Relaxed structures: Li3Ag

In Li3Ag, one Li atom in 18 was replaced by Mg or Cu. All runs used one cell of 24 atoms, in which the atoms and the lattice relaxed.

Li3Ag (P63/mmc), relaxed in PBEsol (VASP):
{"group": "P6_3/mmc", "cell": {"a": 5.7, "c": 4.641}, "sites": [["Ag", "2c", "1/3", "2/3", 0.25], ["Li", "6h", 0.1725, 0.3449, 0.75]]}

Mg substituting for Li in Li3Ag (P63/mmc), 1 in 18, relaxed in PBEsol (VASP):
24
Lattice="5.7178 0 4.6229 -2.8659 4.9877 4.6316 -2.8659 -4.9877 4.6316" pbc="T T T"
Li -0.009 -1.715 3.464
Li -1.508 0.845 3.505
Li 1.485 0.83 3.52
Mg -2.867 -3.295 5.789
Ag -0.013 -3.328 5.788
Li 1.477 -0.868 5.803
Li 4.225 -0.865 5.785
Li -1.474 -0.803 5.802
Ag -2.867 1.675 5.789
Li -0.003 1.739 5.795
Ag 2.863 1.66 5.781
Li -1.375 4.122 5.783
Li 1.365 -4.158 8.049
Ag -2.869 -1.667 8.093
Li -0.008 -1.743 8.1
Ag 2.853 -1.667 8.107
Li -4.226 0.845 8.072
Li -1.487 0.864 8.121
Li 1.47 0.864 8.08
Ag -0.008 3.323 8.1
Li 2.859 3.273 8.104
Li -1.494 -0.868 10.398
Li 1.458 -0.803 10.398
Li -0.013 1.739 10.405

Cu substituting for Li in Li3Ag (P63/mmc), 1 in 18, relaxed in PBEsol (VASP):
24
Lattice="5.606 0 4.6027 -2.804 4.9017 4.6039 -2.804 -4.9017 4.6039" pbc="T T T"
Li 0.015 -1.71 3.442
Li -1.391 0.849 3.381
Li 1.405 0.859 3.387
Li -1.48 -0.909 5.736
Ag 2.857 1.652 5.738
Li -1.407 4.139 5.733
Cu -2.804 -3.245 5.755
Ag -0.056 -3.249 5.77
Li 1.468 -0.825 5.759
Li 4.208 -0.763 5.776
Ag -2.804 1.612 5.755
Li -0.004 1.708 5.757
Ag -2.812 -1.669 8.013
Li 1.396 -4.042 8.122
Li -0.001 -1.687 8.056
Ag 2.81 -1.669 8.099
Li -4.217 0.849 8.129
Li -1.47 0.822 8.061
Li 1.468 0.822 8.051
Li 2.786 3.192 8.067
Ag -0.001 3.291 8.056
Li 1.477 -0.909 10.376
Li -1.47 -0.825 10.354
Li 0.002 1.708 10.355
